Relaxed structures: Sr5RhAg2

In Sr5RhAg2, one Rh atom in 4 was replaced by Ru, Pt or Au. All runs used one cell of 32 atoms, in which the atoms and the lattice relaxed.

Sr5RhAg2 (P-1), relaxed in r2SCAN:
{"group": "P-1", "cell": {"a": 7.486, "b": 8.417, "c": 9.857, "alpha": 96.62, "beta": 112.3, "gamma": 90.1}, "sites": [["Ag", "2i", 0.1023, 0.9271, 0.7956], ["Ag", "2i", 0.3062, 0.573, 0.2049], ["Rh", "1f", 0.5, 0, 0.5], ["Rh", "1g", 0, 0.5, 0.5], ["Sr", "2i", 0.08, 0.2499, 0.0001], ["Sr", "2i", 0.1424, 0.8065, 0.4379], ["Sr", "2i", 0.2881, 0.5757, 0.8042], ["Sr", "2i", 0.2954, 0.3063, 0.4382], ["Sr", "2i", 0.4832, 0.9245, 0.1954]]}

Sr5RhAg2 (P-1), relaxed in PBEsol:
{"group": "P-1", "cell": {"a": 7.274, "b": 8.37, "c": 9.655, "alpha": 96.8, "beta": 112.09, "gamma": 90.08}, "sites": [["Ag", "2i", 0.0975, 0.9251, 0.7941], ["Ag", "2i", 0.3028, 0.5749, 0.2063], ["Rh", "1f", 0.5, 0, 0.5], ["Rh", "1g", 0, 0.5, 0.5], ["Sr", "2i", 0.0846, 0.2499, 0], ["Sr", "2i", 0.1374, 0.8083, 0.4393], ["Sr", "2i", 0.2868, 0.5759, 0.8063], ["Sr", "2i", 0.3017, 0.308, 0.4395], ["Sr", "2i", 0.4798, 0.9241, 0.1933]]}

Sr5RhAg2 (P-1), relaxed in HSE06:
{"group": "P-1", "cell": {"a": 7.491, "b": 8.52, "c": 9.974, "alpha": 96.66, "beta": 112.05, "gamma": 90.15}, "sites": [["Ag", "2i", 0.0985, 0.9272, 0.7937], ["Ag", "2i", 0.3039, 0.573, 0.2071], ["Rh", "1f", 0.5, 0, 0.5], ["Rh", "1g", 0, 0.5, 0.5], ["Sr", "2i", 0.0832, 0.2499, 0.0002], ["Sr", "2i", 0.1432, 0.8056, 0.4394], ["Sr", "2i", 0.2836, 0.5744, 0.8013], ["Sr", "2i", 0.2962, 0.3052, 0.4398], ["Sr", "2i", 0.4816, 0.9257, 0.1982]]}

Sr5RhAg2 (P-1), relaxed in HSEsol:
{"group": "P-1", "cell": {"a": 7.357, "b": 8.412, "c": 9.783, "alpha": 96.73, "beta": 112.04, "gamma": 90.15}, "sites": [["Ag", "2i", 0.0972, 0.9264, 0.7931], ["Ag", "2i", 0.3033, 0.5737, 0.2075], ["Rh", "1f", 0.5, 0, 0.5], ["Rh", "1g", 0, 0.5, 0.5], ["Sr", "2i", 0.0837, 0.2499, 0.0001], ["Sr", "2i", 0.1416, 0.8067, 0.4398], ["Sr", "2i", 0.2844, 0.575, 0.8029], ["Sr", "2i", 0.2982, 0.3062, 0.4401], ["Sr", "2i", 0.4807, 0.9253, 0.1966]]}

Ru substituting for Rh in Sr5RhAg2 (P-1), 1 in 4, relaxed in r2SCAN:
32
Lattice="9.0953 -3.745 0.0108 -1.0579 7.45 8.363 -1.0321 -7.4667 8.3807" pbc="T T T"
Sr 4.913 -3.151 1.622
Sr -0.235 0.606 2.085
Sr 3.682 0.573 2.566
Sr 1.338 -2.878 3.546
Ag 6.786 -5.25 3.572
Rh 4.025 -1.877 4.191
Sr 6.713 -0.876 4.836
Ag 1.264 1.496 4.811
Sr 4.368 -4.327 5.816
Sr 8.285 -4.359 6.297
Sr 3.137 -0.603 6.761
Sr 0.798 2.856 7.745
Ag 6.289 -9.714 7.773
Sr 0.833 -4.587 7.75
Ag 6.25 -2.243 7.775
Ru 3.509 -5.61 8.382
Rh 3.496 1.848 8.373
Sr 6.186 -6.633 9.013
Ag 0.729 -1.506 8.99
Sr 6.194 0.841 9.001
Ag 0.743 5.939 8.971
Sr 3.854 -3.178 9.995
Sr 7.771 -3.156 10.485
Sr 2.622 0.557 10.942
Sr 0.298 -2.901 11.921
Ag 5.727 -5.278 11.951
Rh 2.98 -1.885 12.563
Sr 5.663 -0.869 13.205
Ag 0.234 1.508 13.176
Sr 3.338 -4.327 14.185
Sr -1.811 -0.614 14.642
Sr 2.106 -0.592 15.131

Ru substituting for Rh in Sr5RhAg2 (P-1), 1 in 4, relaxed in PBEsol:
32
Lattice="8.9346 -3.6179 -0.0157 -1.0545 7.2191 8.3238 -1.045 -7.2297 8.3344" pbc="T T T"
Sr 4.808 -2.997 1.581
Sr -0.245 0.63 2.073
Sr 3.619 0.61 2.555
Ag 6.642 -5.034 3.522
Sr 1.288 -2.762 3.518
Rh 3.942 -1.812 4.157
Sr 6.597 -0.861 4.796
Ag 1.243 1.411 4.791
Sr 4.266 -4.233 5.758
Sr 8.129 -4.253 6.241
Sr 3.077 -0.626 6.733
Ag 6.125 -9.441 7.692
Sr 0.782 -4.457 7.7
Ag 6.1 -2.21 7.701
Sr 0.753 2.754 7.695
Ru 3.42 -5.426 8.324
Rh 3.415 1.798 8.319
Sr 6.057 -6.396 8.948
Sr 6.078 0.842 8.942
Ag 0.73 5.806 8.936
Ag 0.715 -1.412 8.956
Sr 3.746 -3.025 9.914
Sr 7.607 -3.004 10.405
Sr 2.557 0.596 10.892
Ag 5.583 -5.065 11.855
Sr 0.239 -2.782 11.851
Rh 2.893 -1.817 12.486
Sr 5.546 -0.851 13.121
Ag 0.202 1.431 13.117
Sr 3.228 -4.23 14.08
Sr -1.822 -0.63 14.567
Sr 2.039 -0.608 15.058

Ru substituting for Rh in Sr5RhAg2 (P-1), 1 in 4, relaxed in HSE06:
32
Lattice="9.2344 -3.7256 0.0051 -1.0742 7.4243 8.4688 -1.0601 -7.4444 8.4883" pbc="T T T"
Sr 4.971 -3.127 1.643
Sr -0.243 0.633 2.111
Sr 3.752 0.588 2.579
Ag 6.86 -5.187 3.616
Sr 1.386 -2.841 3.603
Rh 4.084 -1.868 4.242
Sr 6.781 -0.894 4.881
Ag 1.307 1.452 4.868
Sr 4.415 -4.324 5.905
Sr 8.41 -4.369 6.373
Sr 3.196 -0.609 6.84
Ag 6.346 -9.712 7.869
Sr 0.88 -4.6 7.86
Ag 6.311 -2.275 7.871
Sr 0.838 2.826 7.85
Ru 3.554 -5.59 8.486
Rh 3.547 1.844 8.476
Sr 6.227 -6.58 9.112
Ag 0.761 -1.468 9.103
Sr 6.255 0.862 9.102
Ag 0.782 5.964 9.082
Sr 3.89 -3.167 10.121
Sr 7.885 -3.112 10.609
Sr 2.67 0.564 11.071
Ag 5.785 -5.221 12.102
Sr 0.321 -2.864 12.084
Rh 3.016 -1.878 12.72
Ag 0.248 1.465 13.339
Sr 5.712 -0.892 13.357
Sr 3.363 -4.32 14.37
Sr -1.852 -0.644 14.832
Sr 2.143 -0.589 15.319

Ru substituting for Rh in Sr5RhAg2 (P-1), 1 in 4, relaxed in HSEsol:
32
Lattice="9.067 -3.6451 -0.0038 -1.0593 7.2727 8.3674 -1.0526 -7.2922 8.3857" pbc="T T T"
Sr 4.876 -3.041 1.606
Sr -0.242 0.63 2.085
Sr 3.686 0.596 2.555
Sr 1.346 -2.778 3.548
Ag 6.723 -5.06 3.561
Rh 4.006 -1.827 4.186
Sr 6.665 -0.876 4.825
Ag 1.288 1.405 4.812
Sr 4.325 -4.251 5.818
Sr 8.253 -4.285 6.288
Sr 3.135 -0.614 6.766
Sr 0.806 2.768 7.748
Ag 6.211 -9.525 7.761
Sr 0.843 -4.508 7.76
Ag 6.179 -2.247 7.767
Ru 3.479 -5.474 8.379
Rh 3.476 1.809 8.37
Sr 6.116 -6.439 8.999
Ag 0.747 -1.422 8.998
Sr 6.146 0.85 8.992
Ag 0.773 5.865 8.974
Sr 3.806 -3.082 9.987
Sr 7.732 -3.037 10.474
Sr 2.613 0.574 10.944
Ag 5.663 -5.101 11.942
Sr 0.291 -2.805 11.929
Rh 2.95 -1.837 12.563
Sr 5.608 -0.869 13.196
Ag 0.236 1.426 13.183
Sr 3.286 -4.248 14.182
Sr -1.832 -0.638 14.652
Sr 2.093 -0.592 15.139

Pt substituting for Rh in Sr5RhAg2 (P-1), 1 in 4, relaxed in r2SCAN:
32
Lattice="9.1477 -3.7468 -0.0111 -1.0597 7.5157 8.3454 -1.0741 -7.5066 8.3357" pbc="T T T"
Sr 4.941 -3.186 1.609
Sr 8.87 -3.161 2.077
Sr 3.665 0.561 2.571
Sr 1.339 -2.902 3.54
Ag 6.819 -5.287 3.559
Rh 4.04 -1.871 4.165
Sr 6.742 -0.84 4.79
Ag 1.262 1.545 4.77
Sr 4.416 -4.303 5.759
Sr -0.789 -0.582 6.252
Sr 3.14 -0.556 6.72
Ag 6.288 -9.696 7.72
Sr 0.758 -4.603 7.693
Ag 6.294 -2.201 7.719
Sr 0.816 2.91 7.705
Pt 3.503 -5.624 8.333
Rh 3.511 1.887 8.337
Ag 0.718 -1.552 8.945
Sr 6.249 -6.646 8.972
Sr 6.205 0.864 8.97
Ag 0.727 5.974 8.955
Sr 3.87 -3.15 9.97
Sr -1.331 0.599 10.41
Sr 2.602 0.583 10.89
Ag 5.771 -5.272 11.905
Sr 0.269 -2.889 11.884
Rh 2.973 -1.867 12.505
Sr 5.678 -0.844 13.127
Ag 0.176 1.539 13.105
Sr 3.345 -4.317 14.12
Sr -1.87 -0.586 14.612
Sr 2.077 -0.583 15.04

Pt substituting for Rh in Sr5RhAg2 (P-1), 1 in 4, relaxed in PBEsol:
32
Lattice="8.9663 -3.6533 -0.0284 -1.056 7.3245 8.2896 -1.0671 -7.3156 8.2803" pbc="T T T"
Sr 4.829 -3.071 1.577
Sr 8.694 -3.054 2.047
Sr 3.599 0.584 2.56
Ag 6.668 -5.133 3.503
Sr 1.284 -2.815 3.514
Rh 3.952 -1.824 4.128
Sr 6.621 -0.833 4.743
Ag 1.237 1.484 4.753
Sr 4.306 -4.233 5.697
Sr -0.789 -0.595 6.21
Sr 3.076 -0.578 6.68
Ag 6.146 -9.476 7.639
Sr 0.707 -4.5 7.635
Ag 6.146 -2.163 7.635
Sr 0.763 2.818 7.65
Pt 3.419 -5.482 8.268
Rh 3.424 1.838 8.273
Sr 6.13 -6.464 8.902
Ag 0.692 -1.488 8.897
Sr 6.086 0.857 8.896
Ag 0.703 5.839 8.911
Sr 3.764 -3.034 9.876
Sr 7.64 -3.039 10.313
Sr 2.538 0.604 10.824
Ag 5.622 -5.114 11.796
Sr 0.222 -2.8 11.8
Rh 2.891 -1.82 12.413
Sr 5.559 -0.84 13.026
Ag 0.159 1.474 13.031
Sr 3.244 -4.243 14.003
Sr -1.858 -0.601 14.513
Sr 2.018 -0.606 14.951

Pt substituting for Rh in Sr5RhAg2 (P-1), 1 in 4, relaxed in HSE06:
32
Lattice="9.2637 -3.7711 -0.0113 -1.0843 7.5374 8.4451 -1.0767 -7.5284 8.4382" pbc="T T T"
Sr 4.99 -3.205 1.638
Sr 8.986 -3.162 2.104
Sr 3.728 0.553 2.598
Ag 6.886 -5.296 3.6
Sr 1.379 -2.892 3.595
Rh 4.092 -1.883 4.215
Sr 6.804 -0.875 4.835
Ag 1.297 1.53 4.831
Sr 4.456 -4.32 5.832
Sr -0.803 -0.605 6.326
Sr 3.194 -0.562 6.792
Ag 6.369 -9.759 7.816
Sr 0.786 -4.636 7.796
Ag 6.36 -2.23 7.812
Sr 0.842 2.888 7.812
Pt 3.553 -5.648 8.434
Rh 3.549 1.885 8.438
Sr 6.32 -6.659 9.072
Ag 0.738 -1.536 9.053
Sr 6.257 0.883 9.064
Ag 0.739 6 9.064
Sr 3.904 -3.164 10.101
Sr -1.35 0.626 10.539
Sr 2.649 0.575 11.013
Ag 5.822 -5.278 12.048
Sr 0.298 -2.877 12.038
Rh 3.011 -1.879 12.657
Sr 5.724 -0.881 13.276
Ag 0.2 1.521 13.266
Sr 3.374 -4.333 14.301
Sr -1.892 -0.612 14.786
Sr 2.118 -0.594 15.213

Pt substituting for Rh in Sr5RhAg2 (P-1), 1 in 4, relaxed in HSEsol:
32
Lattice="9.0951 -3.7058 -0.0197 -1.0696 7.4137 8.3301 -1.0675 -7.4043 8.3221" pbc="T T T"
Sr 4.896 -3.141 1.604
Sr 8.821 -3.108 2.067
Sr 3.659 0.557 2.566
Ag 6.755 -5.206 3.539
Sr 1.337 -2.844 3.543
Rh 4.013 -1.851 4.153
Sr 6.69 -0.857 4.763
Ag 1.271 1.505 4.767
Sr 4.367 -4.258 5.74
Sr -0.795 -0.593 6.239
Sr 3.131 -0.56 6.702
Ag 6.24 -9.599 7.697
Sr 0.75 -4.559 7.684
Ag 6.233 -2.191 7.689
Sr 0.808 2.843 7.7
Pt 3.48 -5.553 8.314
Rh 3.479 1.856 8.318
Sr 6.209 -6.546 8.945
Ag 0.719 -1.507 8.932
Sr 6.149 0.87 8.937
Ag 0.724 5.904 8.947
Sr 3.822 -3.099 9.948
Sr 7.759 -3.089 10.372
Sr 2.591 0.578 10.866
Ag 5.704 -5.183 11.873
Sr 0.268 -2.827 11.869
Rh 2.945 -1.846 12.479
Sr 5.621 -0.865 13.09
Ag 0.186 1.491 13.085
Sr 3.298 -4.269 14.092
Sr -1.87 -0.602 14.587
Sr 2.068 -0.592 15.01

Au substituting for Rh in Sr5RhAg2 (P-1), 1 in 4, relaxed in r2SCAN:
32
Lattice="9.1899 -3.8142 -0.0179 -1.1091 7.5571 8.3747 -1.0379 -7.5251 8.356" pbc="T T T"
Sr 4.982 -3.213 1.6
Sr -0.268 0.586 2.097
Sr 3.648 0.513 2.655
Ag 6.865 -5.346 3.541
Sr 1.351 -2.927 3.537
Rh 4.058 -1.899 4.174
Sr 6.766 -0.871 4.811
Ag 1.252 1.548 4.807
Sr 4.469 -4.311 5.693
Sr 8.384 -4.384 6.25
Sr 3.134 -0.585 6.747
Ag 6.398 -9.748 7.728
Sr 0.693 -4.582 7.667
Ag 6.314 -2.257 7.749
Sr 0.804 2.926 7.738
Au 3.539 -5.662 8.352
Rh 3.504 1.879 8.361
Sr 6.386 -6.742 9.036
Ag 0.68 -1.575 8.976
Sr 6.204 0.833 8.984
Ag 0.693 6.016 8.973
Sr 3.895 -3.112 10.043
Sr -1.345 0.605 10.456
Sr 2.59 0.586 10.916
Ag 5.774 -5.326 11.919
Sr 0.292 -2.921 11.922
Rh 2.985 -1.883 12.539
Sr 5.677 -0.845 13.157
Ag 0.195 1.56 13.159
Sr 3.38 -4.352 14.162
Sr -1.876 -0.557 14.64
Sr 2.074 -0.655 15.035

Au substituting for Rh in Sr5RhAg2 (P-1), 1 in 4, relaxed in PBEsol:
32
Lattice="9.0047 -3.7153 -0.0391 -1.1015 7.3725 8.3167 -1.0382 -7.3345 8.291" pbc="T T T"
Sr 4.867 -3.099 1.567
Sr -0.263 0.598 2.082
Sr 3.582 0.546 2.642
Ag 6.713 -5.194 3.479
Sr 1.292 -2.836 3.507
Rh 3.967 -1.848 4.132
Sr 6.643 -0.861 4.758
Ag 1.222 1.497 4.786
Sr 4.353 -4.243 5.623
Sr 8.198 -4.294 6.183
Sr 3.068 -0.598 6.698
Ag 6.24 -9.521 7.636
Sr 0.644 -4.478 7.601
Ag 6.151 -2.214 7.655
Sr 0.752 2.843 7.679
Au 3.448 -5.515 8.278
Rh 3.417 1.838 8.291
Ag 0.657 -1.51 8.92
Sr 6.081 0.833 8.903
Ag 0.682 5.89 8.927
Sr 6.253 -6.553 8.955
Sr 3.78 -2.996 9.939
Sr 7.661 -3.094 10.336
Sr 2.521 0.61 10.84
Ag 5.627 -5.163 11.802
Sr 0.235 -2.82 11.834
Rh 2.898 -1.829 12.436
Sr 5.56 -0.839 13.039
Ag 0.168 1.505 13.071
Sr 3.274 -4.269 14.032
Sr -1.866 -0.564 14.536
Sr 2.015 -0.663 14.933

Au substituting for Rh in Sr5RhAg2 (P-1), 1 in 4, relaxed in HSE06:
32
Lattice="9.3053 -3.8489 -0.0219 -1.1396 7.5943 8.4846 -1.0354 -7.5479 8.4568" pbc="T T T"
Sr 5.033 -3.238 1.626
Sr -0.267 0.611 2.125
Sr 3.708 0.504 2.698
Ag 6.938 -5.368 3.576
Sr 1.388 -2.915 3.591
Rh 4.109 -1.913 4.224
Sr 6.829 -0.911 4.858
Ag 1.28 1.542 4.873
Sr 4.51 -4.33 5.751
Sr 8.484 -4.437 6.324
Sr 3.185 -0.588 6.823
Ag 6.485 -9.821 7.815
Sr 0.712 -4.603 7.763
Ag 6.373 -2.29 7.842
Sr 0.831 2.916 7.85
Au 3.591 -5.687 8.453
Rh 3.539 1.884 8.467
Sr 6.471 -6.77 9.143
Ag 0.697 -1.552 9.09
Sr 6.248 0.853 9.083
Ag 0.706 6.059 9.091
Sr 3.926 -3.117 10.185
Sr 7.939 -3.207 10.57
Sr 2.632 0.585 11.043
Ag 5.826 -5.337 12.063
Sr 0.318 -2.902 12.081
Rh 3.021 -1.89 12.695
Sr 5.725 -0.877 13.31
Ag 0.217 1.558 13.328
Sr 3.41 -4.365 14.347
Sr -1.896 -0.572 14.82
Sr 2.117 -0.662 15.205

Au substituting for Rh in Sr5RhAg2 (P-1), 1 in 4, relaxed in HSEsol:
32
Lattice="9.1326 -3.7804 -0.0315 -1.1218 7.473 8.3636 -1.0316 -7.429 8.3361" pbc="T T T"
Sr 4.936 -3.175 1.591
Sr -0.264 0.599 2.094
Sr 3.638 0.511 2.658
Ag 6.803 -5.279 3.511
Sr 1.343 -2.869 3.535
Rh 4.028 -1.879 4.159
Sr 6.713 -0.889 4.783
Ag 1.253 1.52 4.807
Sr 4.418 -4.27 5.66
Sr 8.32 -4.358 6.224
Sr 3.12 -0.584 6.728
Sr 0.679 -4.533 7.649
Ag 6.345 -9.659 7.691
Ag 6.24 -2.249 7.715
Sr 0.793 2.869 7.736
Au 3.512 -5.594 8.327
Rh 3.467 1.857 8.341
Sr 6.141 0.846 8.946
Sr 6.345 -6.654 9.006
Ag 0.679 -1.528 8.964
Ag 0.694 5.963 8.967
Sr 3.837 -3.061 10.023
Sr 7.778 -3.153 10.404
Sr 2.573 0.587 10.889
Ag 5.705 -5.245 11.881
Sr 0.282 -2.852 11.908
Rh 2.951 -1.857 12.509
Sr 5.621 -0.863 13.11
Ag 0.197 1.53 13.137
Sr 3.329 -4.302 14.129
Sr -1.876 -0.561 14.614
Sr 2.066 -0.653 14.995
